Relaxed structures: YScAl2N4

Biaxial strain was applied to YScAl2N4 in the (10-10) plane. Positive strain is tensile. The atoms and the rest of the lattice relaxed, so that the only stress is the imposed one.

YScAl2N4 (R3m), -0.8% biaxial strain in the (10-10) plane, relaxed in r2SCAN (VASP):
{"group": "Cm", "cell": {"a": 5.414, "b": 3.084, "c": 10.216, "beta": 99.88}, "sites": [["Al", "2a", 0.2522, 0.5, 0.2651], ["Al", "2a", 0.4992, 0, 0.4924], ["N", "2a", 0.1219, 0.5, 0.8625], ["N", "2a", 0.1263, 0, 0.3793], ["N", "2a", 0.3714, 0.5, 0.6029], ["N", "2a", 0.3813, 0, 0.1563], ["Sc", "2a", 0.2463, 0, 0.7322], ["Y", "2a", 0.0013, 0, 0.0093]]}

YScAl2N4 (R3m), -0.8% biaxial strain in the (10-10) plane, relaxed in PBEsol (Quantum ESPRESSO):
{"group": "Cm", "cell": {"a": 5.4, "b": 3.076, "c": 10.167, "beta": 99.94}, "sites": [["Al", "2a", 0.2522, 0.5, 0.2642], ["Al", "2a", 0.4993, 0, 0.4934], ["N", "2a", 0.1218, 0.5, 0.862], ["N", "2a", 0.1264, 0, 0.3796], ["N", "2a", 0.3716, 0.5, 0.6048], ["N", "2a", 0.3813, 0, 0.155], ["Sc", "2a", 0.2462, 0, 0.7325], ["Y", "2a", 0.0013, 0, 0.0085]]}

YScAl2N4 (R3m), -1.6% biaxial strain in the (10-10) plane, relaxed in r2SCAN (VASP):
{"group": "Cm", "cell": {"a": 5.446, "b": 3.059, "c": 10.13, "beta": 99.75}, "sites": [["Al", "2a", 0.0007, 0.5, 0.4924], ["Al", "2a", 0.2497, 0.5, 0.2652], ["N", "2a", 0.123, 0.5, 0.8624], ["N", "2a", 0.126, 0, 0.3794], ["N", "2a", 0.375, 0.5, 0.6028], ["N", "2a", 0.3774, 0, 0.1565], ["Sc", "2a", 0.2485, 0, 0.732], ["Y", "2a", 0.4997, 0.5, 0.0094]]}

YScAl2N4 (R3m), -1.6% biaxial strain in the (10-10) plane, relaxed in PBEsol (Quantum ESPRESSO):
{"group": "Cm", "cell": {"a": 5.43, "b": 3.051, "c": 10.082, "beta": 99.85}, "sites": [["Al", "2a", 0.0007, 0.5, 0.4934], ["Al", "2a", 0.2497, 0.5, 0.2643], ["N", "2a", 0.1228, 0.5, 0.8619], ["N", "2a", 0.1262, 0, 0.3796], ["N", "2a", 0.3749, 0.5, 0.6047], ["N", "2a", 0.3777, 0, 0.1552], ["Sc", "2a", 0.2482, 0, 0.7323], ["Y", "2a", 0.4998, 0.5, 0.0086]]}

YScAl2N4 (R3m), -2.4% biaxial strain in the (10-10) plane, relaxed in r2SCAN (VASP):
{"group": "Cm", "cell": {"a": 5.479, "b": 3.034, "c": 10.044, "beta": 99.65}, "sites": [["Al", "2a", 0.0022, 0.5, 0.4923], ["Al", "2a", 0.2473, 0.5, 0.2654], ["N", "2a", 0.1241, 0.5, 0.8623], ["N", "2a", 0.1257, 0, 0.3794], ["N", "2a", 0.3735, 0, 0.1566], ["N", "2a", 0.3786, 0.5, 0.6027], ["Sc", "2a", 0.2505, 0, 0.7318], ["Y", "2a", 0.4981, 0.5, 0.0094]]}

YScAl2N4 (R3m), -2.4% biaxial strain in the (10-10) plane, relaxed in PBEsol (Quantum ESPRESSO):
{"group": "Cm", "cell": {"a": 5.463, "b": 3.027, "c": 9.997, "beta": 99.78}, "sites": [["Al", "2a", 0.002, 0.5, 0.4933], ["Al", "2a", 0.2476, 0.5, 0.2645], ["N", "2a", 0.1239, 0.5, 0.8618], ["N", "2a", 0.1258, 0, 0.3797], ["N", "2a", 0.3742, 0, 0.1554], ["N", "2a", 0.3781, 0.5, 0.6046], ["Sc", "2a", 0.25, 0, 0.7321], ["Y", "2a", 0.4984, 0.5, 0.0087]]}

YScAl2N4 (R3m), -2.4% biaxial strain in the (10-10) plane, other dimensions held, relaxed in r2SCAN (VASP):
{"group": "Cm", "cell": {"a": 5.384, "b": 3.034, "c": 10.064, "beta": 100.27}, "sites": [["Al", "2a", 0.0001, 0.5, 0.5078], ["Al", "2a", 0.2489, 0, 0.7343], ["N", "2a", 0.1201, 0.5, 0.8428], ["N", "2a", 0.1273, 0, 0.3978], ["N", "2a", 0.374, 0.5, 0.6206], ["N", "2a", 0.3776, 0, 0.138], ["Sc", "2a", 0.2529, 0.5, 0.2684], ["Y", "2a", 0.4991, 0.5, 0.9904]]}

YScAl2N4 (R3m), -2.4% biaxial strain in the (10-10) plane, other dimensions held, relaxed in PBEsol (Quantum ESPRESSO):
{"group": "Cm", "cell": {"a": 5.371, "b": 3.027, "c": 10.014, "beta": 100.3}, "sites": [["Al", "2a", 0, 0.5, 0.5068], ["Al", "2a", 0.249, 0, 0.7352], ["N", "2a", 0.12, 0.5, 0.844], ["N", "2a", 0.1271, 0, 0.3959], ["N", "2a", 0.3739, 0.5, 0.6203], ["N", "2a", 0.3778, 0, 0.1385], ["Sc", "2a", 0.253, 0.5, 0.268], ["Y", "2a", 0.4992, 0.5, 0.9912]]}
